Relaxed structures: LaRuCo2

In LaRuCo2, a fraction x of the Ru atoms was replaced by Fe. Every composition used one cell of 12 atoms with 3 of these sites, and the atoms and the lattice relaxed.

LaRuCo2 (C2/m), spin-polarized, relaxed in r2SCAN:
{"group": "C2/m", "cell": {"a": 7.231, "b": 4.175, "c": 5.581, "beta": 115.6}, "sites": [["Co", "4i", 0.1873, 0, 0.5618], ["La", "2a", 0, 0, 0], ["Ru", "2d", 0, 0.5, 0.5]]}

LaRuCo2 (started in C2/m), spin-polarized, relaxed in PBEsol (doubtful: it relaxed to a cell whose proportions differ from the given one's by over 8%):
{"group": "R-3m", "cell": {"a": 4.13, "c": 14.686}, "sites": [["Co", "6c", 0, 0, 0.1877], ["La", "3a", 0, 0, 0], ["Ru", "3b", 0, 0, 0.5]]}

LaRuCo2 (C2/m), spin-polarized, relaxed in r2SCAN+rVV10:
{"group": "C2/m", "cell": {"a": 7.206, "b": 4.16, "c": 5.548, "beta": 115.66}, "sites": [["Co", "4i", 0.1879, 0, 0.5637], ["La", "2a", 0, 0, 0], ["Ru", "2d", 0, 0.5, 0.5]]}

LaRuCo2 (C2/m), spin-polarized, relaxed in HSE12 (doubtful):
{"group": "C2/m", "cell": {"a": 7.429, "b": 4.288, "c": 5.548, "beta": 116.55}, "sites": [["Co", "4i", 0.1935, 0, 0.5805], ["La", "2a", 0, 0, 0], ["Ru", "2d", 0, 0.5, 0.5]]}

LaRuCo2 (C2/m), spin-polarized, relaxed in HSE06 (doubtful):
{"group": "C2/m", "cell": {"a": 7.383, "b": 4.262, "c": 5.563, "beta": 116.32}, "sites": [["Co", "4i", 0.1926, 0, 0.5779], ["La", "2a", 0, 0, 0], ["Ru", "2d", 0, 0.5, 0.5]]}

La3FeRu2Co6 (C2/m), spin-polarized, relaxed in PBEsol (doubtful: it relaxed to a cell whose proportions differ from the given one's by over 8%):
{"group": "C2/m", "cell": {"a": 7.077, "b": 12.26, "c": 5.433, "beta": 115.72}, "sites": [["Co", "4i", 0.1936, 0.5, 0.564], ["Co", "8j", 0.1848, 0.164, 0.5627], ["Fe", "2c", 0, 0, 0.5], ["La", "2b", 0, 0.5, 0], ["La", "4g", 0, 0.1677, 0], ["Ru", "4h", 0, 0.3335, 0.5]]}

La3FeRu2Co6 (C2/m), spin-polarized, relaxed in r2SCAN+rVV10:
{"group": "C2/m", "cell": {"a": 7.172, "b": 12.407, "c": 5.547, "beta": 115.43}, "sites": [["Co", "4i", 0.1903, 0.5, 0.5675], ["Co", "8j", 0.1883, 0.1661, 0.5665], ["Fe", "2c", 0, 0, 0.5], ["La", "2b", 0, 0.5, 0], ["La", "4g", 0, 0.168, 0], ["Ru", "4h", 0, 0.3334, 0.5]]}

La3FeRu2Co6 (C2/m), spin-polarized, relaxed in HSE12:
{"group": "C2/m", "cell": {"a": 7.431, "b": 12.822, "c": 5.555, "beta": 115.83}, "sites": [["Co", "4i", 0.1933, 0.5, 0.5825], ["Co", "8j", 0.191, 0.1659, 0.5745], ["Fe", "2c", 0, 0, 0.5], ["La", "2b", 0, 0.5, 0], ["La", "4g", 0, 0.1747, 0], ["Ru", "4h", 0, 0.3331, 0.5]]}

La3FeRu2Co6 (C2/m), spin-polarized, relaxed in HSE06:
{"group": "C2/m", "cell": {"a": 7.375, "b": 12.746, "c": 5.573, "beta": 115.94}, "sites": [["Co", "4i", 0.1922, 0.5, 0.5779], ["Co", "8j", 0.1905, 0.1659, 0.5726], ["Fe", "2c", 0, 0, 0.5], ["La", "2b", 0, 0.5, 0], ["La", "4g", 0, 0.173, 0], ["Ru", "4h", 0, 0.333, 0.5]]}

La3Fe2RuCo6 (C2/m), spin-polarized, relaxed in PBEsol (doubtful: it relaxed to a cell whose proportions differ from the given one's by over 8%):
{"group": "C2/m", "cell": {"a": 7.006, "b": 12.134, "c": 5.417, "beta": 115.53}, "sites": [["Co", "4i", 0.1827, 0, 0.5623], ["Co", "8j", 0.1902, 0.3311, 0.5635], ["Fe", "4h", 0, 0.1669, 0.5], ["La", "2a", 0, 0, 0], ["La", "4g", 0, 0.3339, 0], ["Ru", "2d", 0, 0.5, 0.5]]}

La3Fe2RuCo6 (C2/m), spin-polarized, relaxed in HSE12:
{"group": "C2/m", "cell": {"a": 7.468, "b": 12.921, "c": 5.581, "beta": 116.08}, "sites": [["Co", "4i", 0.1872, 0, 0.5673], ["Co", "8j", 0.1934, 0.3329, 0.5778], ["Fe", "4h", 0, 0.1673, 0.5], ["La", "2a", 0, 0, 0], ["La", "4g", 0, 0.3437, 0], ["Ru", "2d", 0, 0.5, 0.5]]}

LaFeCo2 (C2/m), spin-polarized, relaxed in r2SCAN:
{"group": "C2/m", "cell": {"a": 7.07, "b": 4.082, "c": 5.612, "beta": 114.75}, "sites": [["Co", "4i", 0.1885, 0, 0.5653], ["Fe", "2d", 0, 0.5, 0.5], ["La", "2a", 0, 0, 0]]}

LaFeCo2 (C2/m), spin-polarized, relaxed in PBEsol (doubtful: it relaxed to a cell whose proportions differ from the given one's by over 8%):
{"group": "C2/m", "cell": {"a": 6.932, "b": 4.002, "c": 5.4, "beta": 115.34}, "sites": [["Co", "4i", 0.1871, 0, 0.5613], ["Fe", "2d", 0, 0.5, 0.5], ["La", "2a", 0, 0, 0]]}

LaFeCo2 (C2/m), spin-polarized, relaxed in HSE12 (doubtful):
{"group": "C2/m", "cell": {"a": 7.515, "b": 4.34, "c": 5.608, "beta": 116.46}, "sites": [["Co", "4i", 0.1902, 0, 0.5703], ["Fe", "2d", 0, 0.5, 0.5], ["La", "2a", 0, 0, 0]]}

LaFeCo2 (C2/m), spin-polarized, relaxed in HSE06 (doubtful):
{"group": "C2/m", "cell": {"a": 7.431, "b": 4.289, "c": 5.621, "beta": 116.07}, "sites": [["Co", "4i", 0.1879, 0, 0.5638], ["Fe", "2d", 0, 0.5, 0.5], ["La", "2a", 0, 0, 0]]}
